Relaxed structures: ZrC

In ZrC, a fraction x of the Zr atoms was replaced by Nb. Every composition used one cell of 8 atoms with 4 of these sites, and the atoms and the lattice relaxed.

Zr3NbC4 (Pm-3m), relaxed in PBEsol (VASP):
{"group": "Pm-3m", "cell": {"a": 4.611}, "sites": [["C", "1b", 0.5, 0.5, 0.5], ["C", "3d", 0, 0, 0.5], ["Nb", "1a", 0, 0, 0], ["Zr", "3c", 0, 0.5, 0.5]]}

ZrNbC2 (P4/mmm), relaxed in PBEsol (VASP):
{"group": "P4/mmm", "cell": {"a": 3.224, "c": 4.541}, "sites": [["C", "1b", 0, 0, 0.5], ["C", "1c", 0.5, 0.5, 0], ["Nb", "1a", 0, 0, 0], ["Zr", "1d", 0.5, 0.5, 0.5]]}

ZrNb3C4 (Pm-3m), relaxed in PBEsol (VASP):
{"group": "Pm-3m", "cell": {"a": 4.5}, "sites": [["C", "1a", 0, 0, 0], ["C", "3c", 0, 0.5, 0.5], ["Nb", "3d", 0, 0, 0.5], ["Zr", "1b", 0.5, 0.5, 0.5]]}
